Cubic CuNi3Al4 from first principles

This crystal was modelled from NiAl (R-3m; itself made from Al by substitution) by relaxing it anew from the CsCl type structure, then replacing 25% of the Ni by Cu in an ordered pattern.

Method
Structure relaxed by PBE in the program VASP. Relaxed separately: the machine-learned potential MACE-MPA-0.

Computing times, on virtual CPUs of a shared server
Method | k-points | One run
PBE (VASP) | 9×9×9 | 2.1 min on 1 CPU
r2SCAN (VASP) | 9×9×9 | 6.7 min on 2 CPUs
MACE-MPA-0 | n/a | under 1 s on 1 CPU
One run is the wall time to compute the 8-atom cell from scratch, at fixed geometry with those k-points, plus any analysis of its bands, orbitals and charges, which differs between methods.

The density of states is a broadened average over interpolated bands, and can be 20% or more from the value at the Fermi level itself. The properties listed below are for a state with no moment on Ni.

Structure
The crystal is cubic (Im-3m). Its primitive cell in extended XYZ format, in Å:
8
Lattice="2.9139 -2.9139 -2.9139 -2.9139 -2.9139 -2.9139 2.9139 2.9139 -2.9139" pbc="T T T"
Al -1.457 -1.457 -1.457
Al 1.457 1.457 -1.457
Al 1.457 -1.457 -4.371
Al 1.457 -1.457 -1.457
Cu 0 0 0
Ni 0 0 -2.914
Ni 2.914 0 -2.914
Ni 0 -2.914 -2.914

Properties
Property | Method and value
Formation energy (eV/atom) | PBE gives −0.557, MACE-MPA-0 gives −0.553
Volume per atom (Å³) | PBE gives 12.37, MACE-MPA-0 gives 12.24
Bulk modulus (GPa) | PBE gives 150, MACE-MPA-0 gives 163
Density of states within 0.4 eV of E_F (states/eV per atom) | PBE gives 0.33
Shear modulus (GPa) | PBE gives 69, MACE-MPA-0 gives 64

It has no band gap in PBE, and the states at the Fermi level are mainly Ni d. The force field EAM disagrees on the shear modulus, giving 21 GPa.

Stability
At 0 K, MACE-MPA-0 finds no imaginary vibration in a supercell of 64 atoms. Its PBE energy of mixing from NiAl and CuAl in the Pm-3m structure is −21 meV/atom.